Computed properties of HfZrTi2Ir2 (Pmma)

This crystal was derived from ZrTiIr (Imma) by making a 2 + 2 superlattice of Zr and Hf (001) planes ({001} on the underlying tetragonal axes).

How was it computed?
r2SCAN: meta-GGA DFT (VASP), gave the structure
PBEsol: plane-wave DFT (Quantum ESPRESSO), relaxed for itself
PET-OMat-S: machine-learned potential, relaxed for itself
GAM: plane-wave DFT (VASP), relaxed for itself

Computing times, on virtual CPUs of a shared Intel Xeon server
Method | k-points | One run
r2SCAN (VASP) | 6×6×5 | not given
PBEsol (Quantum ESPRESSO) | 6×6×5 | 5.4 min on 8 CPUs
GAM (VASP) | 6×6×5 | not given
PET-OMat-S | n/a | under 1 s on 1 CPU
One run is the wall time to compute the 12-atom cell from scratch, at fixed geometry with those k-points, plus any analysis of its bands, orbitals and charges, which differs between methods.

GAM is a nonseparable gradient functional of the Minnesota family, made for molecules, including those with transition metals. The density of states is a broadened average over interpolated bands, and can be 20% or more from the value at the Fermi level itself.

What does the calculation predict?
Method | Formation energy (eV/atom) | Volume per atom (Å³) | Bulk modulus (GPa) | Density of states within 0.4 eV of E_F (states/eV per atom)
r2SCAN | −0.860 | 17.34 | n/a | 0.69
PBEsol | −0.775 | 16.92 | n/a | 0.78
PET-OMat-S | −0.770 | 17.51 | 172 | n/a
GAM | −0.644 | 17.46 | n/a | 0.79

It has no band gap in r2SCAN.

What is known of its stability?
At 0 K, PET-OMat-S finds no imaginary vibration in a supercell of 48 atoms.

Where are the atoms?
data_HfZrTi2Ir2
_symmetry_space_group_name_H-M 'Pmma'
_symmetry_Int_Tables_number 51
_cell_length_a 5.341
_cell_length_b 5.49
_cell_length_c 7.095
_cell_angle_alpha 90
_cell_angle_beta 90
_cell_angle_gamma 90
loop_
_atom_site_label
_atom_site_fract_x
_atom_site_fract_y
_atom_site_fract_z
Ti1 0 0.5 0
Ti2 0 0 0.5
Hf1 0.75 0 0.1169
Zr1 0.25 0.5 0.6193
Ir1 0.25 0.2488 0.2475